Relaxed structures from a DFT study of interstitial K in InAs (F-43m)

They can include metastable forms and reference structures, such as a clean host or a free molecule. Learned potentials proposed many of the starting structures, and made any amorphous part.

A periodic cell (As27In27K, charge +1), relaxed in r2SCAN+rVV10:
55
Lattice="9.1235 0 -9.1235 0 9.1235 -9.1235 9.1235 9.1235 0" pbc="T T T"
As 10.634 10.648 -16.711
As 13.671 13.704 -16.738
As 16.722 16.734 -16.721
In 9.122 6.095 -15.206
In 12.152 9.132 -15.192
In 9.123 12.167 -15.184
As 10.637 7.601 -13.682
As 13.672 10.639 -13.674
As 7.581 10.662 -13.677
As 10.617 13.704 -13.67
K 13.677 13.718 -13.673
As 16.738 13.697 -13.681
As 13.679 16.768 -13.672
In 9.117 9.139 -12.217
In 18.23 12.166 -12.154
In 12.147 6.098 -12.146
In 15.195 9.135 -12.15
In 6.246 6.271 -11.989
In 12.004 12.034 -11.989
As 10.64 4.549 -10.645
As 13.679 7.605 -10.64
As 16.715 10.646 -10.631
As 4.538 10.663 -10.645
As 7.578 13.699 -10.643
As 13.681 13.699 -10.609
As 10.632 16.731 -10.632
As 7.711 7.717 -10.508
As 10.544 10.561 -10.541
In 9.119 0.012 -9.112
In 6.074 3.041 -9.11
In 12.151 3.047 -9.105
In 9.112 5.992 -9.103
In 3.025 6.095 -9.108
In 15.202 6.102 -9.118
In 5.993 9.136 -9.109
In 12.222 9.142 -9.108
In 9.109 12.237 -9.112
As 10.514 7.715 -7.706
As 7.676 10.558 -7.686
As 7.58 4.545 -7.571
As 4.539 7.598 -7.58
As 13.684 10.662 -7.574
As 10.645 13.693 -7.584
In 11.993 6.279 -6.23
In 6.222 12.029 -6.231
In 6.088 0.013 -6.078
In 3.037 3.056 -6.062
In 6.073 6.092 -6.069
In 9.105 9.14 -6.001
As 4.547 4.58 -4.545
As 7.579 7.602 -4.541
As 10.642 10.662 -4.544
In 3.021 0.014 -3.023
In 6.064 3.056 -3.032
In 9.105 6.098 -3.022

A periodic cell (As64In64K, charge +1), relaxed in r2SCAN+rVV10:
129
Lattice="-12.1647 0 12.1647 0 12.1647 12.1647 -12.1647 12.1647 0" pbc="T T T"
In 0 -0.001 0
In -6.076 6.074 0.006
In -9.126 9.127 0.006
In -3.039 -0.001 3.04
In -6.071 3.039 3.041
In -9.122 6.08 3.043
In -3.04 6.067 3.044
In -12.163 9.131 3.04
In -6.082 9.118 3.043
In -9.134 12.162 3.042
In -12.164 15.203 3.041
As -4.562 4.559 4.565
As -7.603 7.599 4.561
As -10.642 10.639 4.563
As -13.684 13.683 4.559
In -6.073 0.007 6.076
In -9.122 3.04 6.082
In -3.039 3.04 6.074
In -12.162 6.079 6.082
In -6.083 6.08 6.083
In -15.196 9.126 6.075
In -9.123 9.12 6.082
In -3.043 9.119 6.082
In -12.163 12.162 6.071
In -6.083 12.158 6.082
In -9.126 15.198 6.08
In -12.167 18.241 6.081
As -7.602 4.558 7.602
As -10.644 7.599 7.602
As -4.561 7.599 7.603
As -13.675 10.639 7.595
As -7.603 10.64 7.602
As -16.725 13.69 7.598
As -10.64 13.674 7.596
As -13.69 16.726 7.598
In -9.129 0.007 9.128
In -12.165 3.039 9.131
In -6.082 3.041 9.123
In -15.201 6.075 9.125
In -9.123 6.08 9.122
In -3.043 6.08 9.123
In -12.162 9.119 9.122
In -6.083 9.12 9.123
In -0.008 9.128 9.128
In -15.165 12.198 9.089
In -9.123 12.158 9.123
In -3.043 12.163 9.133
In -12.198 15.167 9.089
In -6.08 15.199 9.125
In -18.07 9.298 9.293
In -9.292 18.08 9.296
As -10.642 4.559 10.641
As -13.677 7.591 10.64
As -7.603 7.6 10.643
As -10.64 10.636 10.639
As -4.563 10.64 10.641
As -19.773 13.691 10.643
As -7.596 13.675 10.639
As -16.729 16.727 10.64
As -13.693 19.773 10.641
As -13.682 13.683 10.654
As -16.601 10.763 10.768
As -10.761 16.606 10.763
In -9.133 3.04 12.164
In -12.164 6.067 12.163
In -6.083 6.08 12.161
In -15.167 9.082 12.203
In -9.123 9.119 12.162
In -3.042 9.132 12.164
In -18.282 12.199 12.203
In -12.156 12.152 12.157
In -6.072 12.163 12.162
In -15.213 15.211 12.156
In -9.087 15.168 12.2
In -3.041 15.203 12.164
In -12.2 18.281 12.2
As -13.685 4.555 13.685
As -16.727 7.591 13.694
As -10.642 7.592 13.676
As -19.773 10.639 13.694
As -7.597 10.64 13.674
As -13.685 10.65 13.685
As -22.81 13.683 13.685
As -16.715 13.683 13.685
As -10.653 13.684 13.683
As -4.559 13.683 13.684
As -19.774 16.727 13.677
As -13.685 16.715 13.684
As -7.595 16.726 13.693
As -16.729 19.772 13.675
As -10.64 19.771 13.691
As -13.684 22.809 13.684
In -9.127 6.077 15.2
In -12.203 9.083 15.168
In -6.078 9.128 15.197
In -15.215 12.152 15.214
In -9.088 12.2 15.167
In -18.284 15.166 15.168
In -12.157 15.212 15.213
In -15.17 18.28 15.167
As -10.767 10.764 16.603
As -16.608 16.604 16.603
As -13.691 7.591 16.73
As -16.73 10.636 16.73
As -19.774 13.674 16.729
As -13.687 13.684 16.715
As -7.595 13.69 16.727
As -22.808 16.723 16.726
As -10.64 16.727 16.728
As -19.768 19.77 16.704
As -13.675 19.77 16.726
As -16.723 22.808 16.723
In -9.294 9.302 18.076
In -18.076 18.078 18.072
In -12.204 12.2 18.28
In -15.172 15.168 18.28
As -13.695 10.64 19.772
As -16.73 13.675 19.773
As -10.643 13.691 19.771
As -19.767 16.708 19.766
As -13.678 16.726 19.771
As -22.827 19.77 19.768
K -19.766 19.772 19.766
As -16.704 19.767 19.765
As -19.764 22.833 19.768
As -13.685 13.683 22.81
As -16.725 16.722 22.808
As -19.763 19.769 22.829
As -22.808 22.808 22.809

A periodic cell (As27In27K, charge +1), relaxed in r2SCAN+rVV10:
55
Lattice="9.1235 0 -9.1235 0 9.1235 -9.1235 9.1235 9.1235 0" pbc="T T T"
In 12.172 12.17 -18.227
In 15.216 15.212 -18.236
As 10.672 10.634 -16.709
As 13.718 13.667 -16.732
As 16.743 16.702 -16.708
In 9.144 6.082 -15.179
In 15.215 12.16 -15.186
As 10.564 13.601 -13.766
As 10.66 7.587 -13.664
As 7.617 10.637 -13.66
As 13.709 10.609 -13.69
As 16.765 13.654 -13.683
As 13.785 16.806 -13.745
In 9.139 9.11 -12.162
In 12.162 12.043 -12.161
In 6.099 12.168 -12.155
K 12.18 15.202 -12.151
In 9.145 3.038 -12.136
In 6.219 6.072 -12.138
In 15.206 9.116 -12.139
As 10.66 4.553 -10.629
As 7.641 7.618 -10.604
As 13.694 7.592 -10.63
As 10.629 10.612 -10.614
As 16.743 10.627 -10.642
As 4.607 10.671 -10.596
As 7.595 13.664 -10.608
As 13.781 13.576 -10.548
As 10.581 16.796 -10.539
In 6.156 2.963 -9.051
In 9.142 6.065 -9.114
In 6.104 9.123 -9.092
In 12.182 9.116 -9.12
In 9.132 12.159 -9.103
In 9.081 0.047 -9.046
In 3.065 6.063 -8.983
As 7.61 4.564 -7.593
As 4.597 7.61 -7.559
As 10.628 7.625 -7.619
As 7.612 10.648 -7.583
As 13.683 10.63 -7.588
As 10.641 13.653 -7.557
In 12.178 6.096 -6.191
In 6.157 0.05 -6.126
In 3.069 3.036 -6.054
In 9.076 2.975 -6.132
In 6.093 6.064 -6.056
In 3.045 9.105 -6.06
In 9.129 9.131 -6.071
As 7.586 7.623 -4.568
As 10.64 10.655 -4.561
As 4.574 4.554 -4.54
In 3.064 0.125 -3.008
In 3.056 6.074 -3.021
In 9.016 6.089 -3.027

A periodic cell (As27In27K, charge +1), relaxed in HSE06:
55
Lattice="9.1235 0 -9.1235 0 9.1235 -9.1235 9.1235 9.1235 0" pbc="T T T"
As 10.634 10.648 -16.711
As 13.671 13.704 -16.738
As 16.722 16.734 -16.721
In 9.122 6.095 -15.206
In 12.152 9.132 -15.192
In 9.123 12.167 -15.184
As 10.637 7.601 -13.682
As 13.672 10.639 -13.674
As 7.581 10.662 -13.677
As 10.617 13.704 -13.67
K 13.677 13.718 -13.673
As 16.738 13.697 -13.681
As 13.679 16.768 -13.672
In 9.117 9.139 -12.217
In 18.23 12.166 -12.154
In 12.147 6.098 -12.146
In 15.195 9.135 -12.15
In 6.246 6.271 -11.989
In 12.004 12.034 -11.989
As 10.64 4.549 -10.645
As 13.679 7.605 -10.64
As 16.715 10.646 -10.631
As 4.538 10.663 -10.645
As 7.578 13.699 -10.643
As 13.681 13.699 -10.609
As 10.632 16.731 -10.632
As 7.711 7.717 -10.508
As 10.544 10.561 -10.541
In 9.119 0.012 -9.112
In 6.074 3.041 -9.11
In 12.151 3.047 -9.105
In 9.112 5.992 -9.103
In 3.025 6.095 -9.108
In 15.202 6.102 -9.118
In 5.993 9.136 -9.109
In 12.222 9.142 -9.108
In 9.109 12.237 -9.112
As 10.514 7.715 -7.706
As 7.676 10.558 -7.686
As 7.58 4.545 -7.571
As 4.539 7.598 -7.58
As 13.684 10.662 -7.574
As 10.645 13.693 -7.584
In 11.993 6.279 -6.23
In 6.222 12.029 -6.231
In 6.088 0.013 -6.078
In 3.037 3.056 -6.062
In 6.073 6.092 -6.069
In 9.105 9.14 -6.001
As 4.547 4.58 -4.545
As 7.579 7.602 -4.541
As 10.642 10.662 -4.544
In 3.021 0.014 -3.023
In 6.064 3.056 -3.032
In 9.105 6.098 -3.022

A periodic cell (As27In27K, net moment 1 μB), relaxed in HSE06:
55
Lattice="9.1235 0 -9.1235 0 9.1235 -9.1235 9.1235 9.1235 0" pbc="T T T"
In 12.164 12.177 -18.221
As 10.638 10.651 -16.707
As 13.684 13.705 -16.729
As 16.719 16.739 -16.722
In 9.118 6.097 -15.203
In 12.162 9.137 -15.184
In 9.13 12.176 -15.175
As 10.637 7.602 -13.682
As 13.676 10.643 -13.67
As 7.586 10.658 -13.675
As 10.622 13.704 -13.657
K 13.674 13.71 -13.676
As 16.728 13.695 -13.691
As 13.673 16.763 -13.678
In 9.123 9.14 -12.204
In 15.186 9.133 -12.157
In 18.224 12.177 -12.16
In 12.149 6.099 -12.143
In 6.24 6.263 -11.993
In 11.997 12.011 -11.997
As 10.64 4.547 -10.64
As 13.68 7.607 -10.636
As 4.541 10.658 -10.64
As 16.71 10.651 -10.637
As 7.583 13.702 -10.638
As 13.668 13.697 -10.619
As 10.628 16.737 -10.63
As 7.701 7.707 -10.52
As 10.536 10.561 -10.525
In 9.116 0.022 -9.111
In 6.067 3.051 -9.117
In 9.117 6.008 -9.101
In 3.027 6.096 -9.11
In 15.197 6.098 -9.119
In 6.012 9.138 -9.104
In 12.212 9.14 -9.113
In 9.108 12.234 -9.113
As 10.523 7.719 -7.697
As 7.695 10.557 -7.692
As 7.584 4.545 -7.574
As 4.54 7.6 -7.583
As 13.682 10.662 -7.58
As 10.641 13.7 -7.586
In 11.984 6.261 -6.239
In 6.217 12.008 -6.237
In 6.082 0.015 -6.075
In 3.032 3.057 -6.067
In 6.077 6.096 -6.07
In 9.104 9.138 -6.01
As 4.549 4.575 -4.546
As 7.584 7.605 -4.538
As 10.639 10.662 -4.544
In 3.023 0.014 -3.025
In 6.072 3.054 -3.025
In 9.104 6.095 -3.025

A periodic cell (As27In27K, charge +1), relaxed in DD-RSH-CAM:
55
Lattice="9.1235 0 -9.1235 0 9.1235 -9.1235 9.1235 9.1235 0" pbc="T T T"
In 12.154 12.173 -18.225
As 10.635 10.65 -16.712
As 13.671 13.703 -16.724
As 16.718 16.733 -16.718
In 9.113 6.092 -15.2
In 12.154 9.138 -15.19
In 9.126 12.17 -15.186
As 10.641 7.599 -13.687
As 7.58 10.666 -13.682
As 13.673 10.651 -13.673
As 10.627 13.702 -13.671
K 13.677 13.715 -13.672
As 16.723 13.697 -13.676
As 13.678 16.755 -13.672
In 9.116 9.137 -12.223
In 15.193 9.139 -12.152
In 18.226 12.17 -12.155
In 12.15 6.095 -12.148
In 6.245 6.272 -11.986
In 12.001 12.03 -11.989
As 10.643 4.547 -10.646
As 13.684 7.603 -10.642
As 16.714 10.649 -10.633
As 4.534 10.665 -10.645
As 7.579 13.704 -10.643
As 13.682 13.699 -10.622
As 10.632 16.734 -10.631
As 7.714 7.724 -10.506
As 10.536 10.554 -10.534
In 9.116 0.012 -9.111
In 6.073 3.044 -9.116
In 9.112 5.994 -9.106
In 3.028 6.092 -9.114
In 15.198 6.096 -9.111
In 5.991 9.135 -9.109
In 12.226 9.139 -9.109
In 9.111 12.241 -9.111
As 10.511 7.72 -7.71
As 7.684 10.551 -7.692
As 7.578 4.545 -7.571
As 4.534 7.598 -7.579
As 13.688 10.665 -7.574
As 10.646 13.702 -7.582
In 11.992 6.277 -6.231
In 6.225 12.027 -6.231
In 6.083 0.009 -6.075
In 3.035 3.057 -6.063
In 6.072 6.093 -6.068
In 9.107 9.138 -5.998
As 4.548 4.578 -4.547
As 7.579 7.601 -4.536
As 10.644 10.664 -4.538
In 3.024 0.008 -3.025
In 6.065 3.057 -3.031
In 9.113 6.095 -3.025

A periodic cell (As27In27K, net moment 1 μB), relaxed in DD-RSH-CAM:
55
Lattice="9.1235 0 -9.1235 0 9.1235 -9.1235 9.1235 9.1235 0" pbc="T T T"
In 12.165 12.178 -18.218
As 10.638 10.652 -16.707
As 13.684 13.706 -16.723
As 16.719 16.739 -16.722
In 9.116 6.095 -15.202
In 12.163 9.139 -15.183
In 9.132 12.177 -15.173
As 10.638 7.601 -13.684
As 7.584 10.659 -13.677
As 13.676 10.65 -13.67
As 10.629 13.705 -13.657
K 13.674 13.711 -13.676
As 16.722 13.696 -13.692
As 13.673 16.758 -13.678
In 9.123 9.14 -12.207
In 15.185 9.136 -12.158
In 18.221 12.178 -12.162
In 12.148 6.098 -12.143
In 6.242 6.266 -11.991
In 11.994 12.009 -11.995
As 10.642 4.544 -10.641
As 13.682 7.606 -10.637
As 4.539 10.659 -10.641
As 16.71 10.651 -10.637
As 7.582 13.704 -10.639
As 13.668 13.698 -10.625
As 10.628 16.737 -10.63
As 7.707 7.711 -10.514
As 10.531 10.557 -10.52
In 9.116 0.022 -9.111
In 9.117 6.003 -9.1
In 3.028 6.094 -9.112
In 15.196 6.096 -9.117
In 6.008 9.138 -9.104
In 12.215 9.14 -9.112
In 9.108 12.237 -9.113
In 15.189 12.176 -9.12
As 10.517 7.724 -7.703
As 7.7 10.552 -7.697
As 7.582 4.541 -7.573
As 4.539 7.599 -7.582
As 13.684 10.664 -7.578
As 10.642 13.701 -7.585
In 11.981 6.264 -6.241
In 6.22 12.005 -6.24
In 6.082 0.013 -6.074
In 3.033 3.057 -6.066
In 6.077 6.096 -6.07
In 9.104 9.139 -6.006
As 4.549 4.576 -4.545
As 7.583 7.604 -4.536
As 10.64 10.664 -4.542
In 3.024 0.011 -3.026
In 6.071 3.054 -3.026
In 9.106 6.094 -3.025
